Relaxed structures: ScTaInC

One point defect at a time was put into ScTaInC: C vacancy; In vacancy (next to 6 In and 6 Ta). The perfect cell has 32 atoms. Its lattice was held, and the atoms relaxed.

ScTaInC (P-6m2), relaxed in PBE (VASP):
{"group": "P-6m2", "cell": {"a": 3.237, "c": 14.864}, "sites": [["C", "2g", 0, 0, 0.2616], ["In", "1d", "1/3", "2/3", 0.5], ["In", "1e", "2/3", "1/3", 0], ["Sc", "2h", "1/3", "2/3", 0.1744], ["Ta", "2i", "2/3", "1/3", 0.3375]]}

A neutral C vacancy in ScTaInC (P-6m2), 32-atom cell, relaxed in PBE (VASP):
{"group": "P3m1", "cell": {"a": 6.474, "c": 14.864}, "sites": [["C", "1a", 0, 0, 0.7383], ["C", "3d", 0.001, 0.5005, 0.261], ["C", "3d", 0.5, 0, 0.7389], ["In", "1b", "1/3", "2/3", 0.0005], ["In", "1c", "2/3", "1/3", 0.5002], ["In", "3d", 0.1669, 0.3337, 0.5001], ["In", "3d", 0.3323, 0.1661, 0.0002], ["Sc", "1c", "2/3", "1/3", 0.1741], ["Sc", "1c", "2/3", "1/3", 0.8255], ["Sc", "3d", 0.1664, 0.3327, 0.8254], ["Sc", "3d", 0.1706, 0.3413, 0.1734], ["Ta", "1b", "1/3", "2/3", 0.3372], ["Ta", "1b", "1/3", "2/3", 0.663], ["Ta", "3d", 0.3337, 0.1668, 0.6623], ["Ta", "3d", 0.3414, 0.1707, 0.3386]]}

A neutral In vacancy (next to 6 In and 6 Ta) in ScTaInC (P-6m2), 32-atom cell, relaxed in PBE (VASP):
{"group": "P-6m2", "cell": {"a": 6.474, "c": 14.864}, "sites": [["C", "2h", "1/3", "2/3", 0.2679], ["C", "6n", 0.3348, 0.1674, 0.2629], ["In", "1e", "2/3", "1/3", 0], ["In", "3j", 0.1674, 0.3348, 0], ["In", "3k", 0.002, 0.501, 0.5], ["Sc", "2g", 0, 0, 0.1747], ["Sc", "6n", 0.0012, 0.5006, 0.1762], ["Ta", "2i", "2/3", "1/3", 0.338], ["Ta", "6n", 0.1638, 0.3275, 0.3383]]}
